Relaxed structures: Y6CuSe3S2

In Y6CuSe3S2, one S atom in 8 was replaced by C, N or P. All runs used one cell of 48 atoms, in which the atoms and the lattice relaxed.

C substituting for S in Y6CuSe3S2 (C2/m), 1 in 8, relaxed in r2SCAN:
48
Lattice="5.7784 5.9957 -6.6048 5.7784 -5.9957 -6.6048 -8.0622 -5.9957 -6.5938" pbc="T T T"
Se 2.336 -3.952 -16.514
Y 0.08 -7.955 -14.751
Y 3.445 -5.99 -14.746
Y 0.14 -3.847 -14.629
Y 3.315 -1.977 -14.626
Cu 1.176 -5.995 -13.201
S 4.631 -3.999 -13.195
C 1.176 -1.986 -13.201
S 8.097 -1.987 -13.207
Cu 4.642 -0.009 -13.195
Y 2.213 -3.847 -11.774
Y -0.962 -1.977 -11.777
Y 2.248 -0.171 -11.768
Y -1.148 -10.024 -11.66
Y 2.273 -7.955 -11.651
Y -1.092 -5.99 -11.657
Y 9.297 -0.003 -11.663
Y 5.776 -1.976 -11.639
Se -0.035 -8.037 -9.867
Se -3.435 -5.995 -9.906
Se 3.45 -5.962 -9.934
Se 0.017 -3.952 -9.888
Se 6.971 -3.987 -9.871
Se -3.391 -2.041 -9.931
Se 3.487 -2.044 -9.882
Se 0.009 0.001 -9.892
Se 6.965 0.034 -9.875
Se 3.444 2.009 -9.937
Y 4.592 0.013 -8.153
Y 4.639 4.02 -8.169
Y 1.118 -5.999 -8.146
Y 4.66 -4.051 -8.147
Y -2.278 -4.029 -8.138
Y 1.185 -1.963 -8.135
Y 1.184 1.969 -8.136
Y -5.673 -6.167 -8.03
S -4.602 -4.013 -6.597
S 2.318 -4.005 -6.602
S -1.154 -1.991 -6.583
S 5.79 -1.991 -6.621
Cu 2.318 0.005 -6.602
S 5.784 1.997 -6.614
Y -0.023 -4.051 -5.057
Y 3.451 -1.963 -5.069
Y 0.045 0.013 -5.051
Y 3.452 1.969 -5.068
Se 1.15 -2.044 -3.322
Cu -0.005 -0.009 -0.009

C substituting for S in Y6CuSe3S2 (C2/m), 1 in 8, relaxed in PBEsol:
48
Lattice="5.6985 5.9155 -6.4978 5.6985 -5.9155 -6.4978 -7.9507 -5.9155 -6.487" pbc="T T T"
Se 2.306 -3.921 -16.239
Y 0.057 -7.895 -14.531
Y 3.441 -5.911 -14.521
Y 0.116 -3.776 -14.413
Y 3.265 -1.979 -14.407
Cu 1.16 -5.92 -12.987
S 4.566 -3.942 -12.979
C 1.16 -1.954 -12.987
S 7.985 -1.958 -12.993
Cu 4.585 -0.008 -12.979
Y 2.204 -3.776 -11.562
Y -0.944 -1.979 -11.567
Y 2.194 -0.161 -11.56
Y -1.113 -9.848 -11.454
Y -1.121 -5.911 -11.454
Y 9.12 -0.002 -11.457
Y 2.264 -7.895 -11.444
Y 5.727 -1.993 -11.424
Se 3.395 -5.878 -9.78
Se -3.336 -1.987 -9.776
Se 3.393 1.945 -9.783
Se -0.042 -7.903 -9.702
Se -3.392 -5.912 -9.741
Se 6.878 -3.97 -9.705
Se 0.014 -3.921 -9.736
Se 3.436 -1.992 -9.728
Se 0.014 0.003 -9.736
Se 6.876 0.037 -9.708
Y 4.544 3.923 -8.064
Y 1.151 -5.917 -8.031
Y 4.569 -3.951 -8.034
Y -2.265 -3.932 -8.023
Y 1.148 -1.978 -8.023
Y 4.575 0.01 -8.037
Y 1.148 1.985 -8.022
Y -5.573 -6.077 -7.917
Cu 5.685 -5.924 -6.509
S -4.538 -3.97 -6.49
S 2.286 -3.952 -6.495
S -1.138 -1.961 -6.479
S 5.71 -1.961 -6.511
Cu 2.286 0.005 -6.495
S 5.705 1.973 -6.509
Y 0.003 -3.951 -4.956
Y 3.425 -1.978 -4.967
Y -0.002 0.01 -4.953
Y 3.425 1.985 -4.968
Se 1.136 -1.992 -3.262

N substituting for S in Y6CuSe3S2 (C2/m), 1 in 8, relaxed in r2SCAN:
48
Lattice="5.7629 5.9808 -6.5983 5.7629 -5.9808 -6.5983 -8.0534 -5.9808 -6.5986" pbc="T T T"
Se 2.314 -3.937 -16.504
Y 0.07 -7.932 -14.749
Y 3.42 -5.97 -14.735
Y 0.124 -3.843 -14.622
Y 3.3 -1.974 -14.614
Cu 1.164 -5.959 -13.197
S 4.607 -3.987 -13.186
N 1.164 -1.974 -13.197
S 8.072 -1.981 -13.197
Cu -2.275 -0.019 -13.206
Cu 4.602 -0.019 -13.187
Y 2.203 -3.843 -11.772
Y -0.973 -1.974 -11.779
Y 2.232 -0.178 -11.774
Y -1.155 -10.011 -11.662
Y -1.092 -5.97 -11.659
Y 9.281 -0.005 -11.655
Y 2.257 -7.932 -11.645
Y 5.749 -1.965 -11.633
Se -0.052 -8.018 -9.863
Se -3.436 -5.989 -9.902
Se 3.43 -5.942 -9.929
Se 6.955 -3.979 -9.861
Se 0.013 -3.937 -9.89
Se -3.384 -2.037 -9.932
Se 3.463 -2.036 -9.882
Se 0 -0.008 -9.893
Se 6.951 0.039 -9.866
Se 3.426 2.002 -9.934
Y 4.577 0.015 -8.152
Y 4.632 4.016 -8.162
Y 1.1 -5.986 -8.14
Y -2.28 -4.03 -8.134
Y 4.651 -4.042 -8.143
Y 1.175 -1.955 -8.131
Y 1.172 1.963 -8.137
Y -5.668 -6.158 -8.021
S -4.599 -4.011 -6.599
S 2.309 -3.999 -6.598
S -1.16 -1.984 -6.583
S 5.777 -1.984 -6.614
Cu 2.309 0.009 -6.598
S 5.773 1.994 -6.609
Y -0.033 -4.042 -5.053
Y 3.442 -1.955 -5.066
Y 3.446 1.963 -5.06
Y 0.041 0.015 -5.045
Se 1.155 -2.036 -3.315

N substituting for S in Y6CuSe3S2 (C2/m), 1 in 8, relaxed in PBEsol:
48
Lattice="5.683 5.898 -6.4979 5.683 -5.898 -6.4979 -7.9393 -5.898 -6.496" pbc="T T T"
Se 2.287 -3.905 -16.245
Y 0.054 -7.868 -14.541
Y 3.419 -5.887 -14.521
Y 0.107 -3.759 -14.415
Y 3.247 -1.975 -14.408
S -2.242 -7.854 -13.009
Cu 1.149 -5.884 -12.994
S 4.543 -3.926 -12.981
S 7.96 -1.954 -12.995
N 1.149 -1.944 -12.994
Cu 4.55 -0.016 -12.982
Y 2.192 -3.759 -11.573
Y -0.948 -1.975 -11.581
Y 2.176 -0.171 -11.578
Y -1.12 -9.829 -11.465
Y -1.121 -5.887 -11.468
Y 9.103 -0.003 -11.462
Y 2.245 -7.868 -11.448
Y 5.702 -1.983 -11.426
Se 3.374 -5.855 -9.785
Se -3.326 -1.983 -9.786
Se 3.374 1.937 -9.789
Se -0.059 -7.881 -9.705
Se -3.389 -5.903 -9.746
Se 6.864 -3.961 -9.704
Se 0.011 -3.905 -9.744
Se 3.416 -1.984 -9.734
Se 0.005 -0.005 -9.744
Se 6.864 0.043 -9.707
Y 4.536 3.915 -8.067
Y 1.134 -5.901 -8.031
Y -2.265 -3.931 -8.026
Y 4.56 -3.943 -8.039
Y 1.138 -1.969 -8.026
Y 4.562 0.013 -8.041
Y 1.135 1.978 -8.028
Y -5.56 -6.069 -7.913
S -4.534 -3.965 -6.496
S 2.277 -3.942 -6.497
S -1.143 -1.956 -6.482
Cu 2.277 0.008 -6.497
S 5.695 1.972 -6.512
Cu 5.688 5.882 -6.511
Y -0.005 -3.943 -4.956
Y 3.417 -1.969 -4.969
Y -0.008 0.013 -4.954
Y 3.42 1.978 -4.967
Se 1.139 -1.984 -3.261

P substituting for S in Y6CuSe3S2 (C2/m), 1 in 8, relaxed in r2SCAN:
48
Lattice="5.8011 6.0192 -6.6219 5.8011 -6.0192 -6.6219 -8.1076 -6.0192 -6.623" pbc="T T T"
Se 2.335 -3.968 -16.566
Y 0.041 -7.984 -14.786
Y 3.44 -6.021 -14.793
Y 0.049 -4.025 -14.78
Y 3.49 -1.973 -14.781
Cu 1.171 -6.032 -13.245
S 4.654 -4.028 -13.244
P 1.171 -1.995 -13.245
S 8.125 -1.995 -13.244
Y -1.175 -10.068 -11.704
Y 2.3 -7.984 -11.703
Y -1.099 -6.021 -11.696
Y 2.292 -4.025 -11.709
Y -1.148 -1.973 -11.708
Y 5.781 -1.966 -11.704
Y 2.354 -0.018 -11.7
Y 9.33 0 -11.695
Se 0.009 -8.078 -9.932
Se -3.462 -6.012 -9.945
Se 3.487 -6.02 -9.934
Se 0.006 -3.968 -9.924
Se 6.964 -3.96 -9.934
Se -3.469 -2.059 -9.935
Se 3.496 -2.058 -9.922
Se 0.003 0.007 -9.923
Se 6.962 -0.001 -9.933
Se 3.485 2.059 -9.932
Y -5.814 -6.037 -8.167
Y 1.119 -6.019 -8.171
Y 4.671 -4.057 -8.161
Y -2.284 -4.049 -8.163
Y 1.194 -1.968 -8.162
Y 4.595 0 -8.168
Y 1.195 1.966 -8.16
Y 4.668 4.053 -8.163
Cu -1.14 -6.014 -6.622
Cu 5.788 -6.014 -6.622
S -4.63 -4.015 -6.623
S 2.324 -4.022 -6.622
S -1.153 -1.995 -6.622
S 5.801 -1.995 -6.623
Cu 2.324 -0.002 -6.622
S 5.795 1.992 -6.623
Y -0.023 -4.057 -5.083
Y 3.454 -1.968 -5.082
Y 0.053 0 -5.076
Y 3.453 1.966 -5.085
Se 1.152 -2.058 -3.322

P substituting for S in Y6CuSe3S2 (C2/m), 1 in 8, relaxed in PBEsol:
48
Lattice="5.717 5.932 -6.5233 5.717 -5.932 -6.5233 -7.9873 -5.932 -6.5219" pbc="T T T"
Se 2.303 -3.935 -16.313
Y 0.017 -7.913 -14.582
Y 3.442 -5.935 -14.589
Y 0.025 -3.936 -14.58
Y 3.429 -1.985 -14.583
Cu 1.156 -5.945 -13.046
S 4.586 -3.969 -13.047
P 1.156 -1.965 -13.046
S 8.008 -1.965 -13.046
Y -1.133 -9.877 -11.508
Y 2.294 -7.913 -11.509
Y -1.13 -5.935 -11.502
Y 2.287 -3.936 -11.511
Y -1.118 -1.985 -11.508
Y 5.721 -1.983 -11.51
Y 2.285 -0.009 -11.504
Y 9.144 0 -11.504
Se 0.014 -7.934 -9.784
Se -3.413 -5.926 -9.79
Se 3.439 -5.934 -9.784
Se 0.009 -3.935 -9.778
Se 6.86 -3.928 -9.786
Se -3.419 -2.002 -9.784
Se 3.444 -2.003 -9.779
Se 0.008 0.006 -9.777
Se 6.86 -0.002 -9.785
Se 3.439 2.004 -9.783
Y -5.69 -5.941 -8.063
Y 1.155 -5.932 -8.066
Y 4.579 -3.951 -8.058
Y -2.272 -3.945 -8.06
Y 1.156 -1.983 -8.06
Y 4.576 -0.001 -8.063
Y 1.158 1.982 -8.057
Y 4.578 3.949 -8.059
Cu -1.123 -5.927 -6.524
Cu 5.705 -5.927 -6.522
S -4.561 -3.961 -6.522
S 2.291 -3.966 -6.523
S -1.134 -1.965 -6.523
S 5.715 -1.965 -6.523
Cu 2.291 -0.002 -6.523
S 5.713 1.963 -6.522
Y 0.002 -3.951 -4.988
Y 3.426 -1.983 -4.986
Y 0.005 -0.001 -4.983
Y 3.424 1.982 -4.989
Se 1.138 -2.003 -3.267
